Relaxed structures: CuI

Hydrostatic pressure was applied to CuI. The atoms and the lattice relaxed at each pressure.

CuI (F-43m), relaxed in PBEsol (Quantum ESPRESSO):
{"group": "F-43m", "cell": {"a": 5.937}, "sites": [["Cu", "4c", 0.25, 0.25, 0.25], ["I", "4a", 0, 0, 0]]}

CuI (F-43m), at 0.5 GPa, relaxed in PBEsol (Quantum ESPRESSO):
{"group": "F-43m", "cell": {"a": 5.918}, "sites": [["Cu", "4c", 0.25, 0.25, 0.25], ["I", "4a", 0, 0, 0]]}

CuI (F-43m), at 0.5 GPa, relaxed in LDA (VASP):
{"group": "F-43m", "cell": {"a": 5.856}, "sites": [["Cu", "4c", 0.25, 0.25, 0.25], ["I", "4a", 0, 0, 0]]}

CuI (F-43m), at 0.5 GPa, relaxed in r2SCAN+D3(BJ) (VASP):
{"group": "F-43m", "cell": {"a": 5.955}, "sites": [["Cu", "4c", 0.25, 0.25, 0.25], ["I", "4a", 0, 0, 0]]}

CuI (F-43m), at 1 GPa, relaxed in PBEsol (Quantum ESPRESSO):
{"group": "F-43m", "cell": {"a": 5.9}, "sites": [["Cu", "4c", 0.25, 0.25, 0.25], ["I", "4a", 0, 0, 0]]}

CuI (F-43m), at 1 GPa, relaxed in LDA (VASP):
{"group": "F-43m", "cell": {"a": 5.84}, "sites": [["Cu", "4c", 0.25, 0.25, 0.25], ["I", "4a", 0, 0, 0]]}

CuI (F-43m), at 1 GPa, relaxed in r2SCAN+D3(BJ) (VASP):
{"group": "F-43m", "cell": {"a": 5.936}, "sites": [["Cu", "4c", 0.25, 0.25, 0.25], ["I", "4a", 0, 0, 0]]}

CuI (F-43m), at 2 GPa, relaxed in PBEsol (Quantum ESPRESSO) (doubtful):
{"group": "F-43m", "cell": {"a": 5.855}, "sites": [["Cu", "4c", 0.25, 0.25, 0.25], ["I", "4a", 0, 0, 0]]}

CuI (F-43m), at 2 GPa, relaxed in LDA (VASP):
{"group": "F-43m", "cell": {"a": 5.809}, "sites": [["Cu", "4c", 0.25, 0.25, 0.25], ["I", "4a", 0, 0, 0]]}

CuI (F-43m), at 2 GPa, relaxed in r2SCAN+D3(BJ) (VASP):
{"group": "F-43m", "cell": {"a": 5.9}, "sites": [["Cu", "4c", 0.25, 0.25, 0.25], ["I", "4a", 0, 0, 0]]}
